Crystal record: CuPdNi2Al2 (Amm2)

This crystal was built from CoPtNi2Al2 (Amm2; itself made from NiAl by substitution) by replacing Co by Cu, then replacing Pt by Pd.

How was it computed?
Structure relaxed by r2SCAN in our DFT code. Also run on that structure: the hybrid HSE06 (our DFT code) and the hybrid HISS (our DFT code). Relaxed separately: the machine-learned potential MACE-MPA-0.

Computing times, on virtual CPUs of a shared AMD EPYC server
Method | k-points | One run
r2SCAN (our DFT code) | 10×10×10 | 1.7 min on 1 CPU
r2SCAN (VASP) | 10×10×10 | not given
v2-sregTM (VASP) | 10×10×10 | not given
r2SCAN+rVV10 (our DFT code) | 10×10×10 | 84 s on 1 CPU
HISS (our DFT code) | 8×8×8 | 95 s on 4 CPUs
HSE06 (our DFT code) | 8×8×8 | 1.7 min on 4 CPUs
MACE-MPA-0 | n/a | under 1 s on 1 CPU
One run is the wall time to compute the 6-atom cell from scratch, at fixed geometry with those k-points, plus any analysis of its bands, orbitals and charges, which differs between methods.

The properties listed below are for a state with no moment on Ni. HSE06 tends to make a metal's bands too wide and its moments too large, so a GGA is often nearer to measurement. HISS tends to make a metal's bands too wide and its moments too large, so a GGA is often nearer to measurement. HISS is a doubly range-separated hybrid on PBE, with exact exchange only at middle range. The density of states is a broadened average over interpolated bands, and can be 20% or more from the value at the Fermi level itself.

Where are the atoms?
The crystal is orthorhombic (Amm2). Its primitive cell in extended XYZ format, in Å:
6
Lattice="0 0 3.5698 5.5274 -1.882 0 5.5278 1.8809 0" pbc="T T T"
Al 9.336 -0.001 1.785
Al 1.769 0 1.785
Cu 7.409 -0.001 0
Ni 0.006 0 0
Ni 3.595 0 0
Pd 5.523 -0.001 1.785

What does the calculation predict?
Property | Method and value
Formation energy (eV/atom) | r2SCAN gives −0.442, MACE-MPA-0 gives −0.453
Volume per atom (Å³) | r2SCAN gives 12.38, MACE-MPA-0 gives 12.74
Bulk modulus (GPa) | MACE-MPA-0 gives 148
Density of states at E_F (states/eV per atom) | r2SCAN gives 0.45, HSE06 gives 0.31, HISS gives 0.29

It has no band gap in r2SCAN. It has none in HISS or HSE06 either.

What is known of its stability?
At 0 K, MACE-MPA-0 finds no imaginary vibration in a supercell of 48 atoms.